Magnetic moments of Mn4Ru2Co9Si5 (R-3m)

The starting structure is that of Mn4Co11Ge5 (R-3m), with Ge replaced by Si, and the Co on one of its sites replaced by Ru.

VASP relaxed the atoms and the lattice in PBE, with PBE PAW potentials (Si, Mn_pv, Co, Ru_pv), a 520 eV cutoff, Gaussian smearing of 0.1 eV and 7×7×7 k-points along the computed cell's own vectors. The spins are collinear and spin–orbit coupling is left out, so no moment has an orbital part. An atom's moment is the part within a sphere round it, so the atoms' moments needn't add up to the cell's. In a test, such moments on V to Ni lay typically 0.2 to 0.4 μB from measured ordered moments.

Computing times, on virtual CPUs of a shared server
Method | k-points | Work | Runs | Total CPU time
PBE (VASP) | 7×7×7 | 1 cell of 20 atoms, relaxed | 4 | 30 h
A total includes any relaxation, mostly from another method's geometry, and further runs for band edges, spin states, other properties or references, whose cells and meshes can differ.

The PBE formation energy is against the pure elements, each relaxed by the same method, and has no fitted corrections. In a test on known compounds, such values lay typically 0.05 eV per atom from measured enthalpies, and over 0.18 in one case of ten. It doesn't show whether the crystal is stable against other compounds.

Property | Method and value
Net spin moment of the 20-atom cell | PBE gives 21.78 μB
Formation energy | PBE gives −0.383 eV/atom
Volume | PBE gives 11.48 Å³ per atom

In PBE the state given has parallel spins, and no gap or one of under 0.1 eV. Its spins started with sizes of 4 μB on Mn and 2.5 μB on Co. The crystal was first relaxed from a start with parallel spins, and two other patterns of signs were then tried at that geometry. Both ended with much the same moments as the first. An order that wasn't tried may lie lower. The relaxation kept the symmetry of the atoms and their starting spins. Any distortions of under 0.02 Å were then averaged out.

The crystal is trigonal (R-3m). Its 20-atom cell in POSCAR format:
Mn4Ru2Co9Si5
1.0
-4.0167 0 0
2.0084 -3.4786 0
2.0084 1.1595 16.4251
Si Mn Co Ru
5 4 9 2
Direct
0.797 0.8985 0.6955
0.203 0.1015 0.3045
0 0.5 0.5
0.6022 0.3011 0.9033
0.3978 0.6989 0.0967
0.8036 0.4018 0.2055
0.6011 0.8005 0.4016
0.3989 0.1995 0.5984
0.1964 0.5982 0.7945
0.4977 0.2488 0.7465
0.9013 0.4506 0.3519
0.6997 0.8498 0.5495
0.3005 0.6502 0.9507
0.3003 0.1502 0.4505
0.0987 0.5494 0.6481
0.6995 0.3498 0.0493
0.5023 0.7512 0.2535
0 0 0
0.1007 0.0503 0.151
0.8993 0.9497 0.849

Spin moments in μB, in the same order of atoms:
PBE: −0.03 −0.03 −0.02 −0.01 −0.01 2.90 3.03 3.03 2.90 1.03 1.01 1.05 1.04 1.05 1.01 1.04 1.03 1.51 0.20 0.20